Crystal record: Zr4AlC2As (P-6m2)

Zr4AlC2As was modelled from Zr4SnC2As (P-6m2) by replacing Sn by Al.

How was it computed?
Structure relaxed by r2SCAN in a DFT program. Relaxed separately: PBEsol.

Computing times, on virtual CPUs of a shared AMD EPYC server
Method | k-points | One run
r2SCAN | 12×12×3 | 48 s on 1 CPU
PBEsol | 12×12×3 | 29 s on 1 CPU
r2SCAN+SOC | 12×12×3 | 2.2 min on 1 CPU
HSE03 | 10×10×3 | 59 s on 4 CPUs
HSE06 | 10×10×3 | 56 s on 4 CPUs
One run is the wall time to compute the 8-atom cell from scratch, at fixed geometry with those k-points, plus any analysis of its bands, orbitals and charges, which differs between methods.

The formation energy's elemental references include diamond-cubic C. The resistivity is only the part that phonons cause in a perfect, ordered crystal, by the Boltzmann equation with harmonic phonons and no thermal expansion. In tests, half of 74 compounds measured 1.1 to 2 times r2SCAN's value, or 1.2 to 2.1 times PBEsol's, in part from their defects. A quarter measured more, carbides often several times as much, and a few about a third less than was computed. The mean over directions is the inverse of the mean conductivity, and is near a polycrystal's value.

Where are the atoms?
The crystal is hexagonal (P-6m2). Its primitive cell in fractional coordinates:
a, b, c = 3.398, 3.398, 13.569 Å; α, β, γ = 90°, 90°, 120°
C 0.6667 0.3333 0.2641
C 0.6667 0.3333 0.7359
As 0.3333 0.6667 0.5
Zr 0 0 0.3577
Zr 0 0 0.6423
Zr 0.3333 0.6667 0.1718
Zr 0.3333 0.6667 0.8282
Al 0 0 0

What does the calculation predict?
Property | r2SCAN | PBEsol
Formation energy (eV/atom) | −0.960 | −0.882
Volume per atom (Å³) | 16.96 | 16.51
Resistivity from phonons at 300 K (mean over directions), in μΩ cm | n/a | 36.4
Bulk modulus (GPa) | n/a | 145

It has no band gap in r2SCAN, and the states at the Fermi level are mainly Zr d. It has none in HSE03 or HSE06 either.

What is known of its stability?
At 0 K, r2SCAN finds an imaginary vibration in a supercell of 256 atoms, which may only come from too few k-points, though PBEsol finds no imaginary vibration in a supercell of 256 atoms.